Relaxed structures: Li2CuAsS4

In Li2CuAsS4, every Li atom was replaced by Na or Ag. Each began in the structure of Li2CuAsS4, and the atoms and the lattice relaxed within its symmetry.

Li2CuAsS4 (I-42m), relaxed in SCAN+rVV10 (VASP):
{"group": "I-42m", "cell": {"a": 5.233, "c": 11.029}, "sites": [["As", "2b", 0, 0, 0.5], ["Cu", "2a", 0, 0, 0], ["Li", "4d", 0, 0.5, 0.25], ["S", "8i", 0.2421, 0.2421, 0.6162]]}

Li2CuAsS4 (I-42m), relaxed in HISS (our DFT code):
{"group": "I-42m", "cell": {"a": 5.29, "c": 10.985}, "sites": [["As", "2b", 0, 0, 0.5], ["Cu", "2a", 0, 0, 0], ["Li", "4d", 0, 0.5, 0.25], ["S", "8i", 0.2345, 0.2345, 0.6156]]}

Li2CuAsS4 (I-42m), relaxed in LDA (SIESTA):
{"group": "I-42m", "cell": {"a": 5.207, "c": 10.908}, "sites": [["As", "2b", 0, 0, 0.5], ["Cu", "2a", 0, 0, 0], ["Li", "4d", 0, 0.5, 0.25], ["S", "8i", 0.2472, 0.2472, 0.6191]]}

Na2CuAsS4 (I-42m), relaxed in HISS (our DFT code):
{"group": "I-42m", "cell": {"a": 5.365, "c": 12.733}, "sites": [["As", "2b", 0, 0, 0.5], ["Cu", "2a", 0, 0, 0], ["Na", "4d", 0, 0.5, 0.25], ["S", "8i", 0.2324, 0.2324, 0.5985]]}

Na2CuAsS4 (I-42m), relaxed in LDA (SIESTA):
{"group": "I-42m", "cell": {"a": 5.23, "c": 12.808}, "sites": [["As", "2b", 0, 0, 0.5], ["Cu", "2a", 0, 0, 0], ["Na", "4d", 0, 0.5, 0.25], ["S", "8i", 0.2465, 0.2465, 0.601]]}

Ag2CuAsS4 (I-42m), relaxed in PBEsol (our DFT code):
{"group": "I-42m", "cell": {"a": 5.275, "c": 11.686}, "sites": [["Ag", "4d", 0, 0.5, 0.25], ["As", "2b", 0, 0, 0.5], ["Cu", "2a", 0, 0, 0], ["S", "8i", 0.2476, 0.2476, 0.6099]]}

Ag2CuAsS4 (I-42m), relaxed in r2SCAN (our DFT code):
{"group": "I-42m", "cell": {"a": 5.302, "c": 11.929}, "sites": [["Ag", "4d", 0, 0.5, 0.25], ["As", "2b", 0, 0, 0.5], ["Cu", "2a", 0, 0, 0], ["S", "8i", 0.2434, 0.2434, 0.6072]]}

Ag2CuAsS4 (I-42m), relaxed in SCAN+rVV10 (VASP):
{"group": "I-42m", "cell": {"a": 5.269, "c": 11.837}, "sites": [["Ag", "4d", 0, 0.5, 0.25], ["As", "2b", 0, 0, 0.5], ["Cu", "2a", 0, 0, 0], ["S", "8i", 0.2452, 0.2452, 0.6081]]}

Ag2CuAsS4 (I-42m), relaxed in HISS (our DFT code):
{"group": "I-42m", "cell": {"a": 5.361, "c": 11.797}, "sites": [["Ag", "4d", 0, 0.5, 0.25], ["As", "2b", 0, 0, 0.5], ["Cu", "2a", 0, 0, 0], ["S", "8i", 0.2352, 0.2352, 0.6059]]}

Ag2CuAsS4 (I-42m), relaxed in LDA (SIESTA):
{"group": "I-42m", "cell": {"a": 5.262, "c": 11.629}, "sites": [["Ag", "4d", 0, 0.5, 0.25], ["As", "2b", 0, 0, 0.5], ["Cu", "2a", 0, 0, 0], ["S", "8i", 0.2482, 0.2482, 0.1121]]}
